Relaxed structures: Ge3N4

In Ge3N4, one Ge atom in 12 was replaced by In, Sb or Bi. All runs used one cell of 28 atoms, in which the atoms and the lattice relaxed.

In substituting for Ge in Ge3N4 (I-43d), 1 in 12, spin-polarized, relaxed in PBE (VASP):
{"group": "P-4", "cell": {"a": 6.915, "c": 7.024}, "sites": [["Ge", "1d", 0.5, 0.5, 0.5], ["Ge", "2g", 0, 0.5, 0.7573], ["Ge", "4h", 0.1229, 0.2543, 0.3826], ["Ge", "4h", 0.2489, 0.6121, 0.1313], ["In", "1a", 0, 0, 0], ["N", "4h", 0.0265, 0.7498, 0.1673], ["N", "4h", 0.0275, 0.7239, 0.605], ["N", "4h", 0.2251, 0.4664, 0.9052], ["N", "4h", 0.2842, 0.4662, 0.351]]}

Sb substituting for Ge in Ge3N4 (I-43d), 1 in 12, spin-polarized, relaxed in PBE (VASP):
{"group": "P-4", "cell": {"a": 6.936, "c": 7.007}, "sites": [["Ge", "1d", 0.5, 0.5, 0.5], ["Ge", "2g", 0, 0.5, 0.7567], ["Ge", "4h", 0.1253, 0.2547, 0.3848], ["Ge", "4h", 0.252, 0.6115, 0.1298], ["N", "4h", 0.0268, 0.7516, 0.1661], ["N", "4h", 0.0278, 0.7243, 0.6054], ["N", "4h", 0.2258, 0.4677, 0.9036], ["N", "4h", 0.2823, 0.4684, 0.3519], ["Sb", "1a", 0, 0, 0]]}

Bi substituting for Ge in Ge3N4 (I-43d), 1 in 12, spin-polarized, relaxed in PBE (VASP):
{"group": "P-4", "cell": {"a": 6.944, "c": 7.061}, "sites": [["Bi", "1a", 0, 0, 0], ["Ge", "1d", 0.5, 0.5, 0.5], ["Ge", "2g", 0, 0.5, 0.7595], ["Ge", "4h", 0.1248, 0.256, 0.3883], ["Ge", "4h", 0.2522, 0.6063, 0.132], ["N", "4h", 0.0257, 0.7378, 0.1728], ["N", "4h", 0.0272, 0.7256, 0.6089], ["N", "4h", 0.2271, 0.4657, 0.9043], ["N", "4h", 0.2844, 0.4663, 0.3536]]}
